Relaxed structures: HfZr2Nb2N5

Hydrostatic pressure was applied to HfZr2Nb2N5. The atoms and the lattice relaxed at each pressure.

HfZr2Nb2N5 (R3m), at 4 GPa, relaxed in r2SCAN:
{"group": "R3m", "cell": {"a": 3.172, "c": 38.781}, "sites": [["Hf", "3a", 0, 0, 0.2987], ["N", "3a", 0, 0, 0.2003], ["N", "3a", 0, 0, 0.4012], ["N", "3a", 0, 0, 0.6002], ["N", "3a", 0, 0, 0.7998], ["N", "3a", 0, 0, 0.9986], ["Nb", "3a", 0, 0, 0.1002], ["Nb", "3a", 0, 0, 0.8998], ["Zr", "3a", 0, 0, 0.5001], ["Zr", "3a", 0, 0, 0.701]]}

HfZr2Nb2N5 (R3m), at 4 GPa, relaxed in PBE:
{"group": "R3m", "cell": {"a": 3.178, "c": 38.878}, "sites": [["Hf", "3a", 0, 0, 0.2988], ["N", "3a", 0, 0, 0.2005], ["N", "3a", 0, 0, 0.4014], ["N", "3a", 0, 0, 0.5998], ["N", "3a", 0, 0, 0.7996], ["N", "3a", 0, 0, 0.9988], ["Nb", "3a", 0, 0, 0.1003], ["Nb", "3a", 0, 0, 0.8997], ["Zr", "3a", 0, 0, 0.5001], ["Zr", "3a", 0, 0, 0.701]]}

HfZr2Nb2N5 (R3m), at 8 GPa, relaxed in r2SCAN:
{"group": "R3m", "cell": {"a": 3.158, "c": 38.623}, "sites": [["Hf", "3a", 0, 0, 0.2988], ["N", "3a", 0, 0, 0.2004], ["N", "3a", 0, 0, 0.4012], ["N", "3a", 0, 0, 0.6001], ["N", "3a", 0, 0, 0.7997], ["N", "3a", 0, 0, 0.9986], ["Nb", "3a", 0, 0, 0.1002], ["Nb", "3a", 0, 0, 0.8998], ["Zr", "3a", 0, 0, 0.5001], ["Zr", "3a", 0, 0, 0.701]]}

HfZr2Nb2N5 (R3m), at 8 GPa, relaxed in PBE:
{"group": "R3m", "cell": {"a": 3.164, "c": 38.711}, "sites": [["Hf", "3a", 0, 0, 0.7011], ["N", "3a", 0, 0, 0.0012], ["N", "3a", 0, 0, 0.2004], ["N", "3a", 0, 0, 0.4002], ["N", "3a", 0, 0, 0.5986], ["N", "3a", 0, 0, 0.7995], ["Nb", "3a", 0, 0, 0.1003], ["Nb", "3a", 0, 0, 0.8997], ["Zr", "3a", 0, 0, 0.299], ["Zr", "3a", 0, 0, 0.4999]]}

HfZr2Nb2N5 (R3m), at 12 GPa, relaxed in r2SCAN:
{"group": "R3m", "cell": {"a": 3.145, "c": 38.472}, "sites": [["Hf", "3a", 0, 0, 0.2988], ["N", "3a", 0, 0, 0.2004], ["N", "3a", 0, 0, 0.4012], ["N", "3a", 0, 0, 0.6001], ["N", "3a", 0, 0, 0.7997], ["N", "3a", 0, 0, 0.9987], ["Nb", "3a", 0, 0, 0.1002], ["Nb", "3a", 0, 0, 0.8998], ["Zr", "3a", 0, 0, 0.5001], ["Zr", "3a", 0, 0, 0.701]]}

HfZr2Nb2N5 (R3m), at 12 GPa, relaxed in PBE:
{"group": "R3m", "cell": {"a": 3.15, "c": 38.553}, "sites": [["Hf", "3a", 0, 0, 0.7011], ["N", "3a", 0, 0, 0.0011], ["N", "3a", 0, 0, 0.2004], ["N", "3a", 0, 0, 0.4003], ["N", "3a", 0, 0, 0.5986], ["N", "3a", 0, 0, 0.7995], ["Nb", "3a", 0, 0, 0.1003], ["Nb", "3a", 0, 0, 0.8997], ["Zr", "3a", 0, 0, 0.299], ["Zr", "3a", 0, 0, 0.4999]]}

HfZr2Nb2N5 (R3m), at 16 GPa, relaxed in r2SCAN:
{"group": "R3m", "cell": {"a": 3.132, "c": 38.33}, "sites": [["Hf", "3a", 0, 0, 0.2988], ["N", "3a", 0, 0, 0.2004], ["N", "3a", 0, 0, 0.4013], ["N", "3a", 0, 0, 0.6], ["N", "3a", 0, 0, 0.7997], ["N", "3a", 0, 0, 0.9987], ["Nb", "3a", 0, 0, 0.1002], ["Nb", "3a", 0, 0, 0.8998], ["Zr", "3a", 0, 0, 0.5001], ["Zr", "3a", 0, 0, 0.7009]]}

HfZr2Nb2N5 (R3m), at 16 GPa, relaxed in PBE:
{"group": "R3m", "cell": {"a": 3.137, "c": 38.404}, "sites": [["Hf", "3a", 0, 0, 0.2989], ["N", "3a", 0, 0, 0.2005], ["N", "3a", 0, 0, 0.4014], ["N", "3a", 0, 0, 0.5997], ["N", "3a", 0, 0, 0.7996], ["N", "3a", 0, 0, 0.9989], ["Nb", "3a", 0, 0, 0.1003], ["Nb", "3a", 0, 0, 0.8997], ["Zr", "3a", 0, 0, 0.5001], ["Zr", "3a", 0, 0, 0.7009]]}
